Relaxed structures: NbCo2

One point defect at a time was put into NbCo2: Co vacancy; Nb vacancy; Co-on-Nb antisite. The perfect cell has 24 atoms. Its lattice was held, and the atoms relaxed.

NbCo2 (Fd-3m), relaxed in PBE (VASP):
{"group": "Fd-3m", "origin": 2, "cell": {"a": 6.718}, "sites": [["Co", "16c", 0, 0, 0], ["Nb", "8b", 0.125, 0.125, 0.625]]}

A neutral Co vacancy in NbCo2 (Fd-3m), 24-atom cell, relaxed in PBE (VASP):
{"group": "R-3m", "cell": {"a": 9.501, "c": 11.636}, "sites": [["Co", "9d", 0, 0.5, 0.5], ["Co", "18f", 0, 0.2504, 0], ["Co", "18h", 0.0824, 0.1647, 0.6614], ["Nb", "6c", 0, 0, 0.1251], ["Nb", "18h", 0.0006, 0.5003, 0.8748]]}

A neutral Nb vacancy in NbCo2 (Fd-3m), 24-atom cell, spin-polarized, relaxed in PBE (VASP):
{"group": "P-43m", "cell": {"a": 6.718}, "sites": [["Co", "4e", 0.3767, 0.3767, 0.3767], ["Co", "12i", 0.1285, 0.1285, 0.3787], ["Nb", "3c", 0, 0.5, 0.5], ["Nb", "4e", 0.2234, 0.2234, 0.7766]]}

A neutral Co-on-Nb antisite in NbCo2 (Fd-3m), 24-atom cell, spin-polarized, relaxed in PBE (VASP):
{"group": "P-43m", "cell": {"a": 6.718}, "sites": [["Co", "1a", 0, 0, 0], ["Co", "4e", 0.3766, 0.3766, 0.3766], ["Co", "12i", 0.1262, 0.1262, 0.3745], ["Nb", "3c", 0, 0.5, 0.5], ["Nb", "4e", 0.2329, 0.2329, 0.7671]]}
